Relaxed structures: AlPS2Te2

In AlPS2Te2, every Al atom was replaced by Sc, Ga or In. Each began in the structure of AlPS2Te2, and the atoms and the lattice relaxed within its symmetry.

ScPS2Te2 (C2), held on the lattice of AlPS2Te2, relaxed in PBE+D3(BJ) (VASP):
{"group": "C2", "cell": {"a": 8.377, "b": 9.487, "c": 5.992, "beta": 134.18}, "sites": [["P", "2a", 0, 0.9964, 0], ["S", "4c", 0.2209, 0.1247, 0.0418], ["Sc", "2b", 0, 0.0566, 0.5], ["Te", "4c", 0.2293, 0.8488, 0.4766]]}
